Relaxed structures: HgZnS2

The amount of Sb in HgZnS2 was varied, by putting it in place of one S atom (site 3 of 8) in cells of 48 and 16 atoms. In each cell the atoms and the lattice relaxed.

Sb substituting for S (site 3 of 8) in HgZnS2 (P3m1), 4.17% Sb, relaxed in LDA (VASP):
{"group": "P31m", "cell": {"a": 6.799, "c": 26.218}, "sites": [["Hg", "1a", 0, 0, 0.6237], ["Hg", "1a", 0, 0, 0.8706], ["Hg", "2b", "1/3", "2/3", 0.6137], ["Hg", "2b", "1/3", "2/3", 0.8717], ["Hg", "3c", 0, 0.338, 0.0076], ["Hg", "3c", 0, 0.6645, 0.3695], ["S", "1a", 0, 0, 0.161], ["S", "1a", 0, 0, 0.5257], ["S", "2b", "1/3", "2/3", 0.1605], ["S", "2b", "1/3", "2/3", 0.5197], ["S", "2b", "1/3", "2/3", 0.7757], ["S", "3c", 0, 0.3311, 0.4094], ["S", "3c", 0, 0.3347, 0.9137], ["S", "3c", 0, 0.6552, 0.6572], ["S", "3c", 0, 0.6662, 0.2746], ["S", "3c", 0, 0.67, 0.0478], ["Sb", "1a", 0, 0, 0.7711], ["Zn", "1a", 0, 0, 0.2488], ["Zn", "2b", "1/3", "2/3", 0.2483], ["Zn", "3c", 0, 0.3278, 0.4965], ["Zn", "3c", 0, 0.6381, 0.7451], ["Zn", "3c", 0, 0.6671, 0.1349]]}

Sb substituting for S (site 3 of 8) in HgZnS2 (P3m1), 12.5% Sb, relaxed in LDA (VASP):
16
Lattice="1.9633 -3.4006 0 1.9633 3.4006 0 0 0 26.8285" pbc="T T T"
S 0 0 2.093
Hg 1.963 1.134 3.206
Sb 1.963 1.134 5.893
Zn 1.963 -1.134 7.156
S 1.963 -1.134 9.397
Hg 1.963 1.134 10.483
S 1.963 1.134 12.961
Zn 0 0 13.64
S 0 0 15.913
Hg 1.963 -1.134 16.975
S 1.963 -1.134 19.453
Zn 1.963 1.134 20.15
S 1.963 1.134 22.444
Zn 1.963 -1.134 23.132
S 1.963 -1.134 25.404
Hg 0 0 26.458
